Relaxed structures: GeSiC2

Biaxial strain was applied to GeSiC2 in the (0001) plane. Positive strain is tensile. Indices refer to the conventional cell of the ordered crystal (P-6m2). The atoms and the rest of the lattice relaxed, so that the only stress is the imposed one.

GeSiC2 (P-6m2), -0.75% biaxial strain in the (0001) plane, relaxed in PBE+D3(BJ) (VASP):
{"group": "P-6m2", "cell": {"a": 3.137, "c": 6.69}, "sites": [["C", "1b", 0, 0, 0.5], ["C", "1c", "1/3", "2/3", 0], ["Ge", "1a", 0, 0, 0], ["Si", "1f", "2/3", "1/3", 0.5]]}

GeSiC2 (P-6m2), +0.75% biaxial strain in the (0001) plane, relaxed in PBE+D3(BJ) (VASP):
{"group": "P-6m2", "cell": {"a": 3.185, "c": 6.689}, "sites": [["C", "1b", 0, 0, 0.5], ["C", "1c", "1/3", "2/3", 0], ["Ge", "1a", 0, 0, 0], ["Si", "1f", "2/3", "1/3", 0.5]]}

GeSiC2 (P-6m2), +1.5% biaxial strain in the (0001) plane, relaxed in PBE+D3(BJ) (VASP) (doubtful):
{"group": "P-6m2", "cell": {"a": 3.208, "c": 6.697}, "sites": [["C", "1b", 0, 0, 0.5], ["C", "1c", "1/3", "2/3", 0], ["Ge", "1a", 0, 0, 0], ["Si", "1f", "2/3", "1/3", 0.5]]}

GeSiC2 (P-6m2), +1.5% biaxial strain in the (0001) plane, other dimensions held, relaxed in PBE+D3(BJ) (VASP):
{"group": "P-6m2", "cell": {"a": 3.208, "c": 6.689}, "sites": [["C", "1b", 0, 0, 0.5], ["C", "1c", "1/3", "2/3", 0], ["Ge", "1a", 0, 0, 0], ["Si", "1f", "2/3", "1/3", 0.5]]}
